Relaxed structures: SrPd4Bi2

The outermost plane of Bi on both faces of a (001) film of SrPd4Bi2 was replaced by As, Sn or Sb. The film has 35 atoms in its cell. They relaxed, at the in-plane lattice that an earlier step gave it.

A (001) film of SrPd4Bi2, about 11 Å thick (on the ordered crystal's own axes), relaxed in PBEsol:
35
Lattice="8.1718 0 0 0 8.1718 0 0 0 21.7059" pbc="T T F"
Sr 4.086 4.086 6.318
Bi 6.369 1.802 6.351
Bi 1.802 6.369 6.351
Pd 2.876 0.722 6.72
Pd 0.722 2.876 6.72
Pd 7.45 5.296 6.72
Pd 5.296 7.45 6.72
Sr 0 0 8.519
Pd 4.9 1.186 8.677
Bi 2.393 2.393 8.707
Pd 6.986 3.272 8.677
Pd 1.186 4.9 8.677
Bi 5.778 5.778 8.707
Pd 3.272 6.986 8.677
Pd 2.953 0.779 10.853
Bi 6.459 1.713 10.853
Pd 0.779 2.953 10.853
Sr 4.086 4.086 10.853
Pd 7.393 5.219 10.853
Bi 1.713 6.459 10.853
Pd 5.219 7.393 10.853
Pd 4.9 1.186 13.029
Bi 2.393 2.393 12.999
Pd 6.986 3.272 13.029
Pd 1.186 4.9 13.029
Bi 5.778 5.778 12.999
Pd 3.272 6.986 13.029
Sr 0 0 13.187
Pd 2.876 0.722 14.986
Pd 0.722 2.876 14.986
Pd 7.45 5.296 14.986
Pd 5.296 7.45 14.986
Bi 6.369 1.802 15.355
Sr 4.086 4.086 15.387
Bi 1.802 6.369 15.355

A (001) film of SrPd4Bi2, about 11 Å thick (on the ordered crystal's own axes), with As for the outermost Bi, relaxed in PBEsol:
35
Lattice="8.1718 0 0 0 8.1718 0 0 0 22.0671" pbc="T T F"
Sr 4.086 4.086 6.548
Pd 2.699 0.484 6.948
As 6.277 1.894 6.93
Pd 0.484 2.699 6.948
Pd 7.688 5.472 6.948
As 1.894 6.277 6.93
Pd 5.472 7.688 6.948
Sr 0 0 8.618
Bi 2.346 2.346 8.825
Bi 5.826 5.826 8.825
Pd 4.855 1.263 8.905
Pd 6.909 3.317 8.905
Pd 1.263 4.855 8.905
Pd 3.317 6.909 8.905
Pd 2.945 0.793 11.034
Bi 6.493 1.679 11.034
Pd 0.793 2.945 11.034
Sr 4.086 4.086 11.034
Pd 7.378 5.227 11.034
Bi 1.679 6.493 11.034
Pd 5.227 7.378 11.034
Pd 4.855 1.263 13.162
Bi 2.346 2.346 13.242
Pd 6.909 3.317 13.162
Pd 1.263 4.855 13.162
Bi 5.826 5.826 13.242
Pd 3.317 6.909 13.162
Sr 0 0 13.449
Pd 2.699 0.484 15.119
As 6.277 1.894 15.137
Pd 0.484 2.699 15.119
Pd 7.688 5.472 15.119
As 1.894 6.277 15.137
Pd 5.472 7.688 15.119
Sr 4.086 4.086 15.519

A (001) film of SrPd4Bi2, about 11 Å thick (on the ordered crystal's own axes), with Sn for the outermost Bi, relaxed in PBEsol:
35
Lattice="8.1718 0 0 0 8.1718 0 0 0 22.0671" pbc="T T F"
Sn 6.421 1.751 6.638
Sr 4.086 4.086 6.586
Sn 1.751 6.421 6.638
Pd 2.81 0.656 6.882
Pd 0.656 2.81 6.882
Pd 7.516 5.362 6.882
Pd 5.362 7.516 6.882
Pd 4.886 1.198 8.832
Pd 6.974 3.286 8.832
Pd 1.198 4.886 8.832
Pd 3.286 6.974 8.832
Sr 0 0 8.894
Bi 2.364 2.364 8.873
Bi 5.807 5.807 8.873
Pd 2.948 0.772 11.034
Bi 6.394 1.778 11.034
Pd 0.772 2.948 11.034
Sr 4.086 4.086 11.034
Pd 7.399 5.224 11.034
Bi 1.778 6.394 11.034
Pd 5.224 7.399 11.034
Sr 0 0 13.173
Pd 4.886 1.198 13.235
Bi 2.364 2.364 13.194
Pd 6.974 3.286 13.235
Pd 1.198 4.886 13.235
Bi 5.807 5.807 13.194
Pd 3.286 6.974 13.235
Pd 2.81 0.656 15.185
Pd 0.656 2.81 15.185
Pd 7.516 5.362 15.185
Pd 5.362 7.516 15.185
Sn 6.421 1.751 15.429
Sn 1.751 6.421 15.429
Sr 4.086 4.086 15.481

A (001) film of SrPd4Bi2, about 11 Å thick (on the ordered crystal's own axes), with Sb for the outermost Bi, relaxed in PBEsol:
35
Lattice="8.1718 0 0 0 8.1718 0 0 0 22.0671" pbc="T T F"
Sr 4.086 4.086 6.477
Sb 6.34 1.832 6.681
Sb 1.832 6.34 6.681
Pd 2.807 0.636 6.916
Pd 0.636 2.807 6.916
Pd 7.536 5.365 6.916
Pd 5.365 7.536 6.916
Sr 0 0 8.699
Pd 4.88 1.214 8.871
Bi 2.381 2.381 8.865
Pd 6.957 3.291 8.871
Pd 1.214 4.88 8.871
Bi 5.791 5.791 8.865
Pd 3.291 6.957 8.871
Pd 2.949 0.784 11.034
Bi 6.463 1.709 11.034
Pd 0.784 2.949 11.034
Sr 4.086 4.086 11.034
Pd 7.388 5.223 11.034
Bi 1.709 6.463 11.034
Pd 5.223 7.388 11.034
Pd 4.88 1.214 13.196
Bi 2.381 2.381 13.202
Pd 6.957 3.291 13.196
Pd 1.214 4.88 13.196
Bi 5.791 5.791 13.202
Pd 3.291 6.957 13.196
Sr 0 0 13.368
Pd 2.807 0.636 15.151
Pd 0.636 2.807 15.151
Pd 7.536 5.365 15.151
Pd 5.365 7.536 15.151
Sb 6.34 1.832 15.386
Sb 1.832 6.34 15.386
Sr 4.086 4.086 15.59
